Orthorhombic HgPb3S3Se from first principles

This crystal was modelled from MgPb3S3Se (Pmmm; itself made from PbS by substitution) by replacing Mg by Hg.

The geometry is from r2SCAN (VASP, 450 eV cutoff) under symmetry constraints. Values from PBEsol (VASP) and the machine-learned potential PET-MAD-S 1.6 follow a separate relaxation.

Computing times, on virtual CPUs of a shared Intel Xeon server
Method | k-points | One run
r2SCAN (VASP) | 9×7×5 | not given
r2SCAN (GPAW) | 9×7×5 | 3.6 min on 8 CPUs
PBEsol (VASP) | 9×7×5 | not given
r2SCAN+rVV10 (VASP) | 9×7×5 | not given
TASK (VASP) | 9×7×5 | not given
HSE06 (VASP) | 8×6×6 | not given
HSE03 (VASP) | 5×4×3 | not given
PET-MAD-S 1.6 | n/a | under 1 s on 1 CPU
One run is the wall time to compute the 8-atom cell from scratch, at fixed geometry with those k-points, plus any analysis of its bands, orbitals and charges, which differs between methods. HSE06 (VASP) takes its exact exchange from every second k-point along each axis.

A machine-learned potential finds that this structure, once disturbed, distorts and gains at least 27 meV per atom. The formation energy's elemental references include the S8 molecule. The density of states is a broadened average over interpolated bands, and can be 20% or more from the value at the Fermi level itself.

data_HgPb3S3Se
_symmetry_space_group_name_H-M 'Pmmm'
_symmetry_Int_Tables_number 47
_cell_length_a 4.163
_cell_length_b 5.984
_cell_length_c 8.361
_cell_angle_alpha 90
_cell_angle_beta 90
_cell_angle_gamma 90
loop_
_atom_site_label
_atom_site_fract_x
_atom_site_fract_y
_atom_site_fract_z
Hg1 0.5 0.5 0.5
S1 0 0.5 0.2692
S2 0.5 0 0.5
Se1 0.5 0 0
Pb1 0 0 0.2637
Pb2 0.5 0.5 0

At 0 K, PET-MAD-S 1.6 finds it unstable, with imaginary vibration at the zone centre (down to 33i cm⁻¹).

Property | r2SCAN | PBEsol | PET-MAD-S 1.6
Formation energy (eV/atom) | −0.483 | −0.386 | −0.517
Volume per atom (Å³) | 26.03 | 25.09 | 26.18
Bulk modulus (GPa) | n/a | n/a | 56
Density of states at E_F (states/eV per atom) | 0.05 | 0.08 | n/a

It has no band gap in r2SCAN. It has none in HSE06 either.